Crystal record: Nb3SiC (Cmcm)

The starting structure is a calculated one, made by putting other elements into a structure from the Materials Project or the Crystallography Open Database and relaxing it with the learned potential PET-OMat.

Method
Structure relaxed by r2SCAN in the program VASP. Relaxed separately: PBEsol (GPAW) and the machine-learned potential PET-MAD-S 1.6.

Computing times, on virtual CPUs of a shared Intel Xeon server
Method | k-points | One run
r2SCAN (VASP) | 11×11×4 | not given
r2SCAN (GPAW) | 11×11×4 | 7.1 min on 8 CPUs
PBEsol (GPAW) | 11×11×4 | 3.4 min on 8 CPUs
MS1 (VASP) | 11×11×4 | not given
PET-MAD-S 1.6 | n/a | under 1 s on 1 CPU
One run is the wall time to compute the 10-atom cell from scratch, at fixed geometry with those k-points, plus any analysis of its bands, orbitals and charges, which differs between methods.

The formation energy's elemental references include diamond-cubic C. The density of states is a broadened average over interpolated bands, and can be 20% or more from the value at the Fermi level itself.

Structure
The crystal is orthorhombic (Cmcm). Its primitive cell in JSON:
{"lattice_angstrom": [[1.6678, -5.2037, 0.0], [1.6678, 5.2037, 0.0], [0.0, 0.0, 8.2875]], "species": ["C", "C", "Si", "Si", "Nb", "Nb", "Nb", "Nb", "Nb", "Nb"], "fractional": [[0.0, 0.0, 0.0], [0.0, 0.0, 0.5], [0.2545, 0.7455, 0.25], [0.7455, 0.2545, 0.75], [0.9435, 0.0565, 0.25], [0.0565, 0.9435, 0.75], [0.6361, 0.3639, 0.0545], [0.3639, 0.6361, 0.9455], [0.3639, 0.6361, 0.5545], [0.6361, 0.3639, 0.4455]]}

Properties
Property | r2SCAN | PBEsol | PET-MAD-S 1.6
Formation energy (eV/atom) | −0.738 | −0.728 | −0.747
Volume per atom (Å³) | 14.39 | 14.09 | 14.38
Bulk modulus (GPa) | n/a | n/a | 208
Density of states at E_F (states/eV per atom) | 0.45 | 0.46 | n/a

It has no band gap in r2SCAN, and the states at the Fermi level are mainly Nb d.

Stability
At 0 K, PET-MAD-S 1.6 finds no imaginary vibration in a supercell of 80 atoms.